Relaxed structures: YAl3O6

In YAl3O6, a fraction x of the Al atoms was replaced by Sc. Every composition used one cell of 10 atoms with 3 of these sites, and the atoms and the lattice relaxed.

YScAl2O6 (R3), relaxed in LDA:
{"group": "R3", "cell": {"a": 5.142, "c": 13.407}, "sites": [["Al", "3a", 0, 0, 0.6455], ["Al", "3a", 0, 0, 0.8508], ["O", "9b", 0.0096, 0.6696, 0.2455], ["O", "9b", 0.0419, 0.4196, 0.4142], ["Sc", "3a", 0, 0, 0.1509], ["Y", "3a", 0, 0, 0.3737]]}

YSc3O6 (R3), relaxed in LDA:
{"group": "R3", "cell": {"a": 5.376, "c": 14.091}, "sites": [["O", "9b", 0.0328, 0.6741, 0.4197], ["O", "9b", 0.0636, 0.3641, 0.9173], ["Sc", "3a", 0, 0, 0.1445], ["Sc", "3a", 0, 0, 0.357], ["Sc", "3a", 0, 0, 0.8529], ["Y", "3a", 0, 0, 0.6347]]}
